Relaxed structures: Cr2Al

The amount of Be in Cr2Al was varied, by putting it in place of one Al atom in cells of 27 and 15 atoms. In each cell the atoms and the lattice relaxed.

Cr2Al (I4/mmm), relaxed in SCAN (VASP):
{"group": "I4/mmm", "cell": {"a": 2.91, "c": 8.633}, "sites": [["Al", "2a", 0, 0, 0], ["Cr", "4e", 0, 0, 0.3141]]}

Be substituting for Al in Cr2Al (I4/mmm), 11.1% Be, relaxed in r2SCAN (our DFT code):
{"group": "I4/mmm", "cell": {"a": 8.778, "c": 8.537}, "sites": [["Al", "8h", 0.1661, 0.1661, 0.5], ["Al", "8i", 0, 0.3337, 0], ["Be", "2a", 0, 0, 0], ["Cr", "4e", 0, 0, 0.3091], ["Cr", "16m", 0.1646, 0.1646, 0.1811], ["Cr", "16n", 0, 0.3319, 0.3142]]}

Be substituting for Al in Cr2Al (I4/mmm), 11.1% Be, relaxed in PBEsol (our DFT code):
{"group": "I4/mmm", "cell": {"a": 8.757, "c": 8.476}, "sites": [["Al", "8h", 0.166, 0.166, 0.5], ["Al", "8i", 0, 0.3336, 0], ["Be", "2a", 0, 0, 0], ["Cr", "4e", 0, 0, 0.3085], ["Cr", "16m", 0.1647, 0.1647, 0.1808], ["Cr", "16n", 0, 0.332, 0.3143]]}

Be substituting for Al in Cr2Al (I4/mmm), 11.1% Be, relaxed in LDA (VASP):
{"group": "I4/mmm", "cell": {"a": 8.66, "c": 8.438}, "sites": [["Al", "8h", 0.1662, 0.1662, 0.5], ["Al", "8i", 0, 0.3331, 0], ["Be", "2a", 0, 0, 0], ["Cr", "4e", 0, 0, 0.3074], ["Cr", "16m", 0.1646, 0.1646, 0.1817], ["Cr", "16n", 0, 0.3321, 0.3136]]}

Be substituting for Al in Cr2Al (I4/mmm), 11.1% Be, relaxed in OFR2 (VASP):
{"group": "I4/mmm", "cell": {"a": 8.716, "c": 8.517}, "sites": [["Al", "8h", 0.166, 0.166, 0.5], ["Al", "8i", 0, 0.3337, 0], ["Be", "2a", 0, 0, 0], ["Cr", "4e", 0, 0, 0.3083], ["Cr", "16m", 0.1647, 0.1647, 0.1817], ["Cr", "16n", 0, 0.3319, 0.3137]]}

Be substituting for Al in Cr2Al (I4/mmm), 11.1% Be, relaxed in SCAN (VASP):
{"group": "I4/mmm", "cell": {"a": 8.714, "c": 8.552}, "sites": [["Al", "8h", 0.1665, 0.1665, 0.5], ["Al", "8i", 0, 0.3327, 0], ["Be", "2a", 0, 0, 0], ["Cr", "4e", 0, 0, 0.3085], ["Cr", "16m", 0.1646, 0.1646, 0.1829], ["Cr", "16n", 0, 0.332, 0.3133]]}

Be substituting for Al in Cr2Al (I4/mmm), 11.1% Be, relaxed in HSE06 (our DFT code):
{"group": "I4/mmm", "cell": {"a": 8.692, "c": 8.607}, "sites": [["Al", "8h", 0.1666, 0.1666, 0.5], ["Al", "8i", 0, 0.3322, 0], ["Be", "2a", 0, 0, 0], ["Cr", "4e", 0, 0, 0.3091], ["Cr", "16m", 0.1647, 0.1647, 0.1836], ["Cr", "16n", 0, 0.3318, 0.3132]]}

Be substituting for Al in Cr2Al (I4/mmm), 20% Be, relaxed in r2SCAN (our DFT code):
{"group": "I4/m", "cell": {"a": 6.533, "c": 8.469}, "sites": [["Al", "8h", 0.1002, 0.3002, 0.5], ["Be", "2a", 0, 0, 0], ["Cr", "4e", 0, 0, 0.3105], ["Cr", "16i", 0.0999, 0.2968, 0.1825]]}

Be substituting for Al in Cr2Al (I4/mmm), 20% Be, relaxed in PBEsol (our DFT code):
{"group": "I4/m", "cell": {"a": 6.518, "c": 8.403}, "sites": [["Al", "8h", 0.1003, 0.3002, 0.5], ["Be", "2a", 0, 0, 0], ["Cr", "4e", 0, 0, 0.31], ["Cr", "16i", 0.0998, 0.2966, 0.1822]]}

Be substituting for Al in Cr2Al (I4/mmm), 20% Be, relaxed in LDA (VASP):
{"group": "I4/m", "cell": {"a": 6.446, "c": 8.366}, "sites": [["Al", "8h", 0.1006, 0.3005, 0.5], ["Be", "2a", 0, 0, 0], ["Cr", "4e", 0, 0, 0.3086], ["Cr", "16i", 0.0999, 0.2964, 0.1829]]}

Be substituting for Al in Cr2Al (I4/mmm), 20% Be, relaxed in OFR2 (VASP):
{"group": "I4/m", "cell": {"a": 6.487, "c": 8.451}, "sites": [["Al", "8h", 0.1005, 0.3, 0.5], ["Be", "2a", 0, 0, 0], ["Cr", "4e", 0, 0, 0.3097], ["Cr", "16i", 0.0999, 0.2968, 0.1831]]}

Be substituting for Al in Cr2Al (I4/mmm), 20% Be, relaxed in SCAN (VASP):
{"group": "I4/m", "cell": {"a": 6.484, "c": 8.481}, "sites": [["Al", "8h", 0.101, 0.3007, 0.5], ["Be", "2a", 0, 0, 0], ["Cr", "4e", 0, 0, 0.3095], ["Cr", "16i", 0.0999, 0.2968, 0.1838]]}

Be substituting for Al in Cr2Al (I4/mmm), 20% Be, relaxed in HSE06 (our DFT code):
{"group": "I4/m", "cell": {"a": 6.467, "c": 8.541}, "sites": [["Al", "8h", 0.1015, 0.3013, 0.5], ["Be", "2a", 0, 0, 0], ["Cr", "4e", 0, 0, 0.3103], ["Cr", "16i", 0.1004, 0.2971, 0.1844]]}
